Relaxed structures: TiPd4Al3

In TiPd4Al3, one Al atom in 12 (site 1 of 2) was replaced by Zn, Ge or Sn. All runs used one cell of 32 atoms, in which the atoms and the lattice relaxed.

TiPd4Al3 (R-3m), relaxed in HSE06:
{"group": "R-3m", "cell": {"a": 4.363, "c": 21.242}, "sites": [["Al", "3b", 0, 0, 0.5], ["Al", "6c", 0, 0, 0.2494], ["Pd", "6c", 0, 0, 0.1258], ["Pd", "6c", 0, 0, 0.3733], ["Ti", "3a", 0, 0, 0]]}

Zn substituting for Al (site 1 of 2) in TiPd4Al3 (R-3m), 1 in 12, relaxed in r2SCAN:
{"group": "R-3m", "cell": {"a": 8.723, "c": 21.249}, "sites": [["Al", "6c", 0, 0, 0.2511], ["Al", "9e", 0, 0.5, 0], ["Al", "18h", 0.0029, 0.5014, 0.7489], ["Pd", "6c", 0, 0, 0.1281], ["Pd", "6c", 0, 0, 0.3751], ["Pd", "18h", 0.0013, 0.5007, 0.1259], ["Pd", "18h", 0.0052, 0.5026, 0.3745], ["Ti", "3b", 0, 0, 0.5], ["Ti", "9d", 0, 0.5, 0.5], ["Zn", "3a", 0, 0, 0]]}

Zn substituting for Al (site 1 of 2) in TiPd4Al3 (R-3m), 1 in 12, relaxed in PBEsol:
{"group": "R-3m", "cell": {"a": 8.687, "c": 21.159}, "sites": [["Al", "6c", 0, 0, 0.2506], ["Al", "9e", 0, 0.5, 0], ["Al", "18h", 0.0034, 0.5017, 0.7493], ["Pd", "6c", 0, 0, 0.128], ["Pd", "6c", 0, 0, 0.3751], ["Pd", "18h", 0.0014, 0.5007, 0.1257], ["Pd", "18h", 0.0051, 0.5026, 0.3744], ["Ti", "3b", 0, 0, 0.5], ["Ti", "9d", 0, 0.5, 0.5], ["Zn", "3a", 0, 0, 0]]}

Zn substituting for Al (site 1 of 2) in TiPd4Al3 (R-3m), 1 in 12, relaxed in HSE06:
{"group": "R-3m", "cell": {"a": 8.728, "c": 21.239}, "sites": [["Al", "6c", 0, 0, 0.2509], ["Al", "9e", 0, 0.5, 0], ["Al", "18h", 0.0037, 0.5018, 0.7488], ["Pd", "6c", 0, 0, 0.1293], ["Pd", "6c", 0, 0, 0.3755], ["Pd", "18h", 0.0016, 0.5008, 0.1268], ["Pd", "18h", 0.0071, 0.5036, 0.3746], ["Ti", "3b", 0, 0, 0.5], ["Ti", "9d", 0, 0.5, 0.5], ["Zn", "3a", 0, 0, 0]]}

Ge substituting for Al (site 1 of 2) in TiPd4Al3 (R-3m), 1 in 12, relaxed in r2SCAN:
{"group": "R-3m", "cell": {"a": 8.715, "c": 21.46}, "sites": [["Al", "6c", 0, 0, 0.254], ["Al", "9e", 0, 0.5, 0], ["Al", "18h", 0.0032, 0.5016, 0.7514], ["Ge", "3a", 0, 0, 0], ["Pd", "6c", 0, 0, 0.1351], ["Pd", "6c", 0, 0, 0.3759], ["Pd", "18h", 0.0016, 0.5008, 0.3734], ["Pd", "18h", 0.0023, 0.5012, 0.1238], ["Ti", "3b", 0, 0, 0.5], ["Ti", "9d", 0, 0.5, 0.5]]}

Ge substituting for Al (site 1 of 2) in TiPd4Al3 (R-3m), 1 in 12, relaxed in PBEsol:
{"group": "R-3m", "cell": {"a": 8.676, "c": 21.389}, "sites": [["Al", "6c", 0, 0, 0.246], ["Al", "9d", 0, 0.5, 0.5], ["Al", "18h", 0.0047, 0.5023, 0.2521], ["Ge", "3b", 0, 0, 0.5], ["Pd", "6c", 0, 0, 0.1236], ["Pd", "6c", 0, 0, 0.3643], ["Pd", "18h", 0.0022, 0.5011, 0.6232], ["Pd", "18h", 0.0025, 0.5013, 0.873], ["Ti", "3a", 0, 0, 0], ["Ti", "9e", 0, 0.5, 0]]}

Ge substituting for Al (site 1 of 2) in TiPd4Al3 (R-3m), 1 in 12, relaxed in HSE06:
{"group": "R-3m", "cell": {"a": 8.71, "c": 21.47}, "sites": [["Al", "6c", 0, 0, 0.2456], ["Al", "9d", 0, 0.5, 0.5], ["Al", "18h", 0.0046, 0.5023, 0.2517], ["Ge", "3b", 0, 0, 0.5], ["Pd", "6c", 0, 0, 0.1238], ["Pd", "6c", 0, 0, 0.3632], ["Pd", "18h", 0.0005, 0.5003, 0.8733], ["Pd", "18h", 0.0026, 0.5013, 0.6241], ["Ti", "3a", 0, 0, 0], ["Ti", "9e", 0, 0.5, 0]]}

Sn substituting for Al (site 1 of 2) in TiPd4Al3 (R-3m), 1 in 12, relaxed in r2SCAN:
{"group": "R-3m", "cell": {"a": 8.765, "c": 21.43}, "sites": [["Al", "6c", 0, 0, 0.2514], ["Al", "9e", 0, 0.5, 0], ["Al", "18h", 0.0019, 0.5009, 0.2489], ["Pd", "6c", 0, 0, 0.1314], ["Pd", "6c", 0, 0, 0.3755], ["Pd", "18h", 0.0021, 0.5011, 0.1249], ["Pd", "18h", 0.0101, 0.5051, 0.3746], ["Sn", "3a", 0, 0, 0], ["Ti", "3b", 0, 0, 0.5], ["Ti", "9d", 0, 0.5, 0.5]]}

Sn substituting for Al (site 1 of 2) in TiPd4Al3 (R-3m), 1 in 12, relaxed in PBEsol:
{"group": "R-3m", "cell": {"a": 8.725, "c": 21.358}, "sites": [["Al", "6c", 0, 0, 0.2513], ["Al", "9e", 0, 0.5, 0], ["Al", "18h", 0.0009, 0.5004, 0.2482], ["Pd", "6c", 0, 0, 0.1317], ["Pd", "6c", 0, 0, 0.3757], ["Pd", "18h", 0.002, 0.501, 0.1242], ["Pd", "18h", 0.0101, 0.5051, 0.3743], ["Sn", "3a", 0, 0, 0], ["Ti", "3b", 0, 0, 0.5], ["Ti", "9d", 0, 0.5, 0.5]]}

Sn substituting for Al (site 1 of 2) in TiPd4Al3 (R-3m), 1 in 12, relaxed in HSE06:
{"group": "R-3m", "cell": {"a": 8.767, "c": 21.4}, "sites": [["Al", "6c", 0, 0, 0.2513], ["Al", "9e", 0, 0.5, 0], ["Al", "18h", 0.0017, 0.5009, 0.249], ["Pd", "6c", 0, 0, 0.1318], ["Pd", "6c", 0, 0, 0.3757], ["Pd", "18h", 0.0021, 0.501, 0.1261], ["Pd", "18h", 0.0104, 0.5052, 0.3744], ["Sn", "3a", 0, 0, 0], ["Ti", "3b", 0, 0, 0.5], ["Ti", "9d", 0, 0.5, 0.5]]}
